Relaxed structures: MgZnS2

In MgZnS2, one Zn atom in 8 was replaced by Ga, In or Sb. All runs used one cell of 32 atoms, in which the atoms and the lattice relaxed.

MgZnS2 (P-4m2), relaxed in r2SCAN+D3(BJ):
{"group": "P-4m2", "cell": {"a": 3.88, "c": 5.519}, "sites": [["Mg", "1a", 0, 0, 0], ["S", "2g", 0, 0.5, 0.2625], ["Zn", "1c", 0.5, 0.5, 0.5]]}

Ga substituting for Zn in MgZnS2 (P-4m2), 1 in 8, spin-polarized, relaxed in r2SCAN:
{"group": "I-42m", "cell": {"a": 11.103, "c": 11.113}, "sites": [["Ga", "2a", 0, 0, 0], ["Mg", "16j", 0.0001, 0.2522, 0.7482], ["S", "8i", 0.1234, 0.1234, 0.6196], ["S", "8i", 0.1322, 0.1322, 0.1246], ["S", "16j", 0.1243, 0.3747, 0.8824], ["Zn", "2b", 0, 0, 0.5], ["Zn", "4c", 0, 0.5, 0], ["Zn", "8i", 0.2469, 0.2469, 0.5]]}

Ga substituting for Zn in MgZnS2 (P-4m2), 1 in 8, spin-polarized, relaxed in PBEsol:
{"group": "I-42m", "cell": {"a": 11.05, "c": 11.083}, "sites": [["Ga", "2a", 0, 0, 0], ["Mg", "16j", 0.0002, 0.2522, 0.7482], ["S", "8i", 0.1235, 0.1235, 0.6186], ["S", "8i", 0.1315, 0.1315, 0.1228], ["S", "16j", 0.1244, 0.3746, 0.8833], ["Zn", "2b", 0, 0, 0.5], ["Zn", "4c", 0, 0.5, 0], ["Zn", "8i", 0.2469, 0.2469, 0.4999]]}

Ga substituting for Zn in MgZnS2 (P-4m2), 1 in 8, spin-polarized, relaxed in r2SCAN+D3(BJ):
{"group": "I-42m", "cell": {"a": 11.045, "c": 11.057}, "sites": [["Ga", "2a", 0, 0, 0], ["Mg", "16j", 0.0002, 0.2522, 0.7483], ["S", "8i", 0.1234, 0.1234, 0.6196], ["S", "8i", 0.1319, 0.1319, 0.1244], ["S", "16j", 0.1243, 0.3747, 0.8823], ["Zn", "2b", 0, 0, 0.5], ["Zn", "4c", 0, 0.5, 0], ["Zn", "8i", 0.2469, 0.2469, 0.4999]]}

In substituting for Zn in MgZnS2 (P-4m2), 1 in 8, spin-polarized, relaxed in r2SCAN:
{"group": "I-42m", "cell": {"a": 11.156, "c": 11.155}, "sites": [["In", "2a", 0, 0, 0], ["Mg", "16j", 0.0004, 0.2542, 0.7462], ["S", "8i", 0.1222, 0.1222, 0.6199], ["S", "8i", 0.1401, 0.1401, 0.1325], ["S", "16j", 0.1235, 0.3742, 0.8834], ["Zn", "2b", 0, 0, 0.5], ["Zn", "4c", 0, 0.5, 0], ["Zn", "8i", 0.2447, 0.2447, 0.5001]]}

In substituting for Zn in MgZnS2 (P-4m2), 1 in 8, spin-polarized, relaxed in PBEsol:
{"group": "I-42m", "cell": {"a": 11.103, "c": 11.122}, "sites": [["In", "2a", 0, 0, 0], ["Mg", "16j", 0.0008, 0.2542, 0.7462], ["S", "8i", 0.1222, 0.1222, 0.6189], ["S", "8i", 0.1397, 0.1397, 0.131], ["S", "16j", 0.1236, 0.3743, 0.8843], ["Zn", "2b", 0, 0, 0.5], ["Zn", "4c", 0, 0.5, 0], ["Zn", "8i", 0.2446, 0.2446, 0.4997]]}

In substituting for Zn in MgZnS2 (P-4m2), 1 in 8, spin-polarized, relaxed in r2SCAN+D3(BJ):
{"group": "I-42m", "cell": {"a": 11.099, "c": 11.097}, "sites": [["In", "2a", 0, 0, 0], ["Mg", "16j", 0.0006, 0.2542, 0.7462], ["S", "8i", 0.1222, 0.1222, 0.62], ["S", "8i", 0.14, 0.14, 0.1325], ["S", "16j", 0.1235, 0.3742, 0.8834], ["Zn", "2b", 0, 0, 0.5], ["Zn", "4c", 0, 0.5, 0], ["Zn", "8i", 0.2447, 0.2447, 0.4998]]}

Sb substituting for Zn in MgZnS2 (P-4m2), 1 in 8, spin-polarized, relaxed in r2SCAN:
{"group": "I-42m", "cell": {"a": 11.334, "c": 10.846}, "sites": [["Mg", "16j", 0.0001, 0.253, 0.2469], ["S", "8i", 0.1183, 0.1183, 0.6257], ["S", "8i", 0.148, 0.148, 0.123], ["S", "16j", 0.1225, 0.3736, 0.3822], ["Sb", "2a", 0, 0, 0], ["Zn", "2b", 0, 0, 0.5], ["Zn", "4c", 0, 0.5, 0], ["Zn", "8i", 0.2358, 0.2358, 0.4973]]}

Sb substituting for Zn in MgZnS2 (P-4m2), 1 in 8, spin-polarized, relaxed in PBEsol:
{"group": "I-42m", "cell": {"a": 11.281, "c": 10.8}, "sites": [["Mg", "16j", 0.0004, 0.2527, 0.7536], ["S", "8i", 0.1182, 0.1182, 0.6248], ["S", "8i", 0.1479, 0.1479, 0.1215], ["S", "16j", 0.1221, 0.3732, 0.383], ["Sb", "2a", 0, 0, 0], ["Zn", "2b", 0, 0, 0.5], ["Zn", "4c", 0, 0.5, 0], ["Zn", "8i", 0.2353, 0.2353, 0.4967]]}

Sb substituting for Zn in MgZnS2 (P-4m2), 1 in 8, spin-polarized, relaxed in r2SCAN+D3(BJ):
{"group": "I-42m", "cell": {"a": 11.284, "c": 10.769}, "sites": [["Mg", "16j", 0, 0.2529, 0.7536], ["S", "8i", 0.1181, 0.1181, 0.6262], ["S", "8i", 0.1484, 0.1484, 0.1227], ["S", "16j", 0.1222, 0.3734, 0.3822], ["Sb", "2a", 0, 0, 0], ["Zn", "2b", 0, 0, 0.5], ["Zn", "4c", 0, 0.5, 0], ["Zn", "8i", 0.2352, 0.2352, 0.4968]]}
